HfMnNi2In (P42/mnm)

The starting structure is that of Hf2Pd2In (P42/mnm), with the Hf on one of its sites replaced by Mn, and Pd replaced by Ni.

Method
VASP relaxed the atoms and the lattice in PBE, with PBE PAW potentials (Mn_pv, Ni_pv, In_d, Hf_pv), a 520 eV cutoff, Gaussian smearing of 0.1 eV and 4×4×4 k-points along the computed cell's own vectors. The spins are collinear and spin–orbit coupling is left out, so no moment has an orbital part. An atom's moment is the part within a sphere round it, so the atoms' moments needn't add up to the cell's. In a test, such moments on V to Ni lay typically 0.2 to 0.4 μB from measured ordered moments. In a test, a search of spin orders like the one below ended with antiparallel spins for three in four known antiferromagnets, and with parallel ones for seven in eight ferromagnets.

Computing times, on virtual CPUs of a shared server
Method | k-points | Work | Runs | Total CPU time
PBE (VASP) | 4×4×4 | 1 cell of 20 atoms, relaxed | 4 | 5.5 h
A total includes any relaxation, mostly from another method's geometry, and further runs for band edges, spin states, other properties or references, whose cells and meshes can differ.

The PBE formation energy is against the pure elements, each relaxed by the same method, and has no fitted corrections. In a test on known compounds, such values lay typically 0.05 eV per atom from measured enthalpies, and over 0.18 in one case of ten. It doesn't show whether the crystal is stable against other compounds.

Structure
The crystal is tetragonal (P42/mnm). Its 20-atom cell in POSCAR format:
HfMnNi2In
1.0
7.0413 0 0
0 7.0413 0
0 0 6.3308
Mn Ni In Hf
4 8 4 4
Direct
0.1476 0.1476 0
0.8524 0.8524 0
0.6476 0.3524 0.5
0.3524 0.6476 0.5
0.3724 0.3724 0.2189
0.6276 0.6276 0.7811
0.6276 0.6276 0.2189
0.8724 0.1276 0.7189
0.8724 0.1276 0.2811
0.3724 0.3724 0.7811
0.1276 0.8724 0.2811
0.1276 0.8724 0.7189
0.5 0 0.25
0.5 0 0.75
0 0.5 0.25
0 0.5 0.75
0.6786 0.3214 0
0.3214 0.6786 0
0.8214 0.8214 0.5
0.1786 0.1786 0.5

Spin moments in μB, in the same order of atoms:
PBE: 3.50 3.50 3.50 3.50 0.13 0.13 0.13 0.13 0.13 0.13 0.13 0.13 −0.06 −0.06 −0.06 −0.06 −0.22 −0.22 −0.22 −0.22

Results
Property | Method and value
Net spin moment of the 20-atom cell | PBE gives 13.74 μB
Formation energy | PBE gives −0.190 eV/atom
Volume | PBE gives 15.69 Å³ per atom

In PBE the state given has parallel spins, and no gap or one of under 0.1 eV. Its spins started with sizes of 4 μB on Mn and 1.5 μB on Ni. The crystal was first relaxed from a start with parallel spins, and two other patterns of signs were then tried at that geometry. The first state is the one given. The nearest other had antiparallel spins that cancel, and lay 17 meV per atom of Mn above it. An order that wasn't tried may lie lower. The relaxation kept the symmetry of the atoms and their starting spins. Any distortions of under 0.02 Å were then averaged out.